Relaxed structures: MgZnSi2O6

In MgZnSi2O6, one Zn atom in 4 was replaced by Ga or Ag. All runs used one cell of 40 atoms, in which the atoms and the lattice relaxed.

Ga substituting for Zn in MgZnSi2O6 (R3), 1 in 4, spin-polarized, relaxed in PBEsol (VASP):
{"group": "R3", "cell": {"a": 9.527, "c": 13.873}, "sites": [["Ga", "3a", 0, 0, 0.6271], ["Mg", "3a", 0, 0, 0.3593], ["Mg", "9b", 0.1663, 0.8328, 0.6939], ["O", "9b", 0.0031, 0.6945, 0.5752], ["O", "9b", 0.0051, 0.195, 0.5718], ["O", "9b", 0.0202, 0.1609, 0.24], ["O", "9b", 0.0206, 0.3504, 0.095], ["O", "9b", 0.0221, 0.8505, 0.0957], ["O", "9b", 0.1499, 0.6721, 0.0956], ["O", "9b", 0.1624, 0.1495, 0.768], ["O", "9b", 0.1727, 0.027, 0.9099], ["Si", "3a", 0, 0, 0.1586], ["Si", "3a", 0, 0, 0.8423], ["Si", "9b", 0.0016, 0.5004, 0.8379], ["Si", "9b", 0.1662, 0.8322, 0.4923], ["Zn", "9b", 0.1656, 0.8321, 0.9622]]}

Ag substituting for Zn in MgZnSi2O6 (R3), 1 in 4, spin-polarized, relaxed in PBEsol (VASP):
{"group": "R3", "cell": {"a": 9.539, "c": 13.861}, "sites": [["Ag", "3a", 0, 0, 0.6383], ["Mg", "3a", 0, 0, 0.3599], ["Mg", "9b", 0.1667, 0.8319, 0.6928], ["O", "9b", 0.004, 0.6941, 0.5746], ["O", "9b", 0.0052, 0.2024, 0.5716], ["O", "9b", 0.02, 0.1601, 0.2396], ["O", "9b", 0.0203, 0.35, 0.0932], ["O", "9b", 0.0224, 0.8506, 0.0953], ["O", "9b", 0.1501, 0.672, 0.0958], ["O", "9b", 0.162, 0.1495, 0.7679], ["O", "9b", 0.1713, 0.026, 0.9097], ["Si", "3a", 0, 0, 0.1583], ["Si", "3a", 0, 0, 0.8445], ["Si", "9b", 0.0005, 0.4998, 0.1587], ["Si", "9b", 0.0015, 0.5001, 0.838], ["Zn", "9b", 0.167, 0.8323, 0.9625]]}
